Relaxed structures: Ni6GaSn

One point defect at a time was put into Ni6GaSn: Ni vacancy (site 1 of 2); Ni vacancy (site 2 of 2). The perfect cell has 24 atoms. Its lattice was held, and the atoms relaxed.

A neutral Ni vacancy (site 1 of 2) in Ni6GaSn (P-6m2), 24-atom cell, relaxed in PBE (VASP):
23
Lattice="5.2181 0 4.1703 -2.609 4.519 4.1703 -2.609 -4.519 4.1703" pbc="T T T"
Ni -1.248 -2.314 4.168
Ni 1.241 -2.284 4.159
Ga -0.007 0.004 4.17
Ni 2.599 0.067 4.181
Ni -1.364 2.228 4.178
Ni 3.891 0.716 6.25
Ni -2.614 3.001 6.25
Ni -1.299 -3.753 6.256
Sn 2.557 -1.592 6.258
Sn -2.608 -1.507 6.255
Ni -0.008 -1.518 6.255
Ni -3.868 0.758 6.25
Ni -1.284 0.791 6.261
Ni 1.312 0.763 6.261
Ni 2.628 2.971 6.26
Sn 0.048 3.101 6.253
Ni -1.229 -2.281 8.343
Ni 1.24 -2.313 8.341
Ni -2.594 0.083 8.34
Ni 2.607 0.067 8.333
Ni 1.35 2.233 8.341
Ga -0.011 0.019 8.379
Ga -0.022 0 12.472

A neutral Ni vacancy (site 2 of 2) in Ni6GaSn (P-6m2), 24-atom cell, relaxed in PBE (VASP):
23
Lattice="5.2181 0 4.1703 -2.609 4.519 4.1703 -2.609 -4.519 4.1703" pbc="T T T"
Ni -0.017 -1.509 2.096
Ni -1.219 -2.282 4.149
Ga -2.593 -4.51 4.17
Ga 0.011 -0.015 4.169
Ni 2.627 0.128 4.17
Ni -1.326 2.21 4.196
Ni 1.35 2.246 4.192
Sn 2.556 -1.534 6.149
Ni -0.016 -1.529 6.236
Ni -1.278 -3.758 6.253
Sn -2.621 -1.513 6.255
Ni 1.292 0.746 6.255
Ni -3.894 0.772 6.258
Ni -1.332 0.75 6.275
Ni 3.89 0.755 6.252
Ni 2.599 2.991 6.258
Sn -0.051 2.981 6.361
Ni 1.251 -2.253 8.315
Ga -0.007 0.018 8.342
Ni 2.621 0.046 8.318
Ni 1.425 2.211 8.341
Ni -2.585 0.085 8.362
Ni -1.315 0.74 10.415
